AlScInN3 (C2/c)

AlScInN3 was built from YScInN3 (Imm2; itself made from ScN by substitution) by replacing Y by Al, then rearranging the Al and In atoms into a pattern of space group C2.

Structure relaxed by PBEsol in the program VASP. Relaxed separately: the machine-learned potential PET-OMat-S.

Computing times, on virtual CPUs of a shared server
Method | k-points | One run
PBEsol (VASP) | 6×6×5 | 5 min on 1 CPU
PET-OMat-S | n/a | under 1 s on 1 CPU
One run is the wall time to compute the 12-atom cell from scratch, at fixed geometry with those k-points, plus any analysis of its bands, orbitals and charges, which differs between methods.

data_AlScInN3
_symmetry_space_group_name_H-M 'C2/c'
_symmetry_Int_Tables_number 15
_cell_length_a 5.453
_cell_length_b 9.317
_cell_length_c 5.398
_cell_angle_alpha 90
_cell_angle_beta 109.37
_cell_angle_gamma 90
loop_
_atom_site_label
_atom_site_fract_x
_atom_site_fract_y
_atom_site_fract_z
N1 0.25 0.75 0
N2 0.2203 0.0803 0.0086
Sc1 0 0.2497 0.75
Al1 0 0.0784 0.25
In1 0 0.4164 0.25

Sc has 6 N at 2.18 to 2.28 Å; Al has 6 N at 2.04 to 2.24 Å; In has 6 N at 2.21 to 2.38 Å.

At 0 K, PET-OMat-S finds it unstable, with imaginary vibration at the zone centre (down to 111i cm⁻¹). In PBEsol another ordering, of space group C2/m, lies 10 meV/atom lower.

Property | Method and value
Band gap (eV) | PBEsol gives 1.90
Formation energy (eV/atom) | PBEsol gives −0.982, PET-OMat-S gives −0.861
Volume per atom (Å³) | PBEsol gives 10.78, PET-OMat-S gives 11.07
Bulk modulus (GPa) | PET-OMat-S gives 197
Harmonic-mean electron mass (m_e) | PBEsol gives 0.619

In PBEsol the gap is direct in this ordered cell; the valence edge is mainly N p; the conduction edge is mainly Sc d.